Rh5Ag3 (Pmm2)

This crystal was derived from Co5Pd3 (Pmm2; itself made from Co by substitution) by replacing Pd by Ag, then replacing Co by Rh.

How was it computed?
VASP relaxed the cell in r2SCAN, with PBE PAW potentials (Rh_pv, Ag), a 450 eV cutoff, Gaussian smearing of 0.1 eV. A copy was also relaxed with PBEsol (VASP) and the machine-learned potential MACE-MPA-0.

Computing times, on virtual CPUs of a shared Intel Xeon server
Method | k-points | One run
r2SCAN (VASP) | 15×5×8 | not given
r2SCAN (GPAW) | 15×5×8 | 7.7 min on 8 CPUs
PBEsol (VASP) | 15×5×8 | not given
OFR2 (VASP) | 15×5×8 | not given
revTPSS (VASP) | 15×5×8 | not given
MACE-MPA-0 | n/a | under 1 s on 1 CPU
PBEsol+DMFT (w2dynamics) | 12×8×4 | not given
One run is the wall time to compute the 8-atom cell from scratch, at fixed geometry with those k-points, plus any analysis of its bands, orbitals and charges, which differs between methods. DMFT's k-points and times are for primitive cells, which can have fewer atoms, and one run covers its bands and all the iterations of its loop.

The density of states is a broadened average over interpolated bands, and can be 20% or more from the value at the Fermi level itself.

Where are the atoms?
Orthorhombic, Pmm2 (No. 25), with a = 2.736 Å, b = 9.013 Å, c = 4.880 Å
Rh 1d (1/2, 1/2, 0.805), 2h (1/2, 0.260, 0.487), 1c (1/2, 0, 0.212), 1b (0, 1/2, 0.326)
Ag 2g (0, 0.251, 0.993), 1a (0, 0, 0.696)

What is known of its stability?
At 0 K, MACE-MPA-0 finds no imaginary vibration in a supercell of 64 atoms. In r2SCAN it is unstable against its elements.

What does the calculation predict?
Property | r2SCAN | PBEsol | MACE-MPA-0
Formation energy (eV/atom) | 0.273 | 0.281 | 0.269
Volume per atom (Å³) | 15.04 | 14.64 | 15.46
Bulk modulus (GPa) | n/a | n/a | 145
Density of states at E_F (states/eV per atom) | 1.34 | 1.41 | n/a

It has no band gap in r2SCAN, and the states at the Fermi level are mainly Rh d. Dynamical mean-field theory (PBEsol+DMFT in w2dynamics; U = 4.5 eV and J = 0.67 eV on Rh d) describes the paramagnet at 600 K. Such results depend on U and J. The paramagnet is a Fermi liquid. It has a mass enhancement of 1.3 and no large unscreened d moment.